Orthorhombic LaRu2B2 from first principles

The starting structure is a calculated one from the Open Quantum Materials Database.

The geometry is from r2SCAN (our DFT code, 500 eV cutoff) under symmetry constraints. Values from the hybrid HSE06 (our DFT code) and PBEsol (our DFT code) follow a separate relaxation.

Computing times, on virtual CPUs of a shared AMD EPYC server
Method | k-points | One run
r2SCAN (our DFT code) | 7×7×7 | 60 s on 1 CPU
PBEsol (our DFT code) | 7×7×7 | 44 s on 1 CPU
r2SCAN+rVV10 (our DFT code) | 7×7×7 | 56 s on 1 CPU
TM (VASP) | 7×7×7 | not given
HISS (our DFT code) | 7×7×7 | 60 s on 8 CPUs
HSE06 (our DFT code) | 7×7×7 | 69 s on 8 CPUs
One run is the wall time to compute the 10-atom cell from scratch, at fixed geometry with those k-points, plus any analysis of its bands, orbitals and charges, which differs between methods.

The resistivity is only the part that phonons cause in a perfect, ordered crystal, by the Boltzmann equation with harmonic phonons and no thermal expansion. In tests, half of 74 compounds measured 1.1 to 2 times r2SCAN's value, or 1.2 to 2.1 times PBEsol's, in part from their defects. A quarter measured more, carbides often several times as much, and a few about a third less than was computed. The mean over directions is the inverse of the mean conductivity, and is near a polycrystal's value. HSE06 tends to make a metal's bands too wide and its moments too large, so a GGA is often nearer to measurement. The density of states is a broadened average over interpolated bands, and can be 20% or more from the value at the Fermi level itself.

The crystal is orthorhombic, Fddd (No. 70, origin choice 1), with a = 6.500 Å, b = 9.170 Å, c = 10.147 Å. Its sites are B 16f (0, 0.178, 0); Ru 16g (0, 0, 0.1366); La 8b (0, 0, 1/2).

Formation energy (eV/atom): r2SCAN gives −0.596, HSE06 gives −0.637, PBEsol gives −0.498
Volume per atom (Å³): r2SCAN gives 15.12, HSE06 gives 14.89, PBEsol gives 14.79
Resistivity from phonons at 300 K (mean over directions), in μΩ cm: r2SCAN gives 56.8, PBEsol gives 64.8
Bulk modulus (GPa): HSE06 gives 184, PBEsol gives 182
Density of states at E_F (states/eV per atom): r2SCAN gives 0.40, HSE06 gives 0.27, PBEsol gives 0.43

It has no band gap in r2SCAN. It has none in HISS or HSE06 either.

A sample of this composition has been made, with a cell that fits F222 (Lei and Hosono, 2013).

At 0 K, r2SCAN finds no imaginary vibration in a supercell of 80 atoms.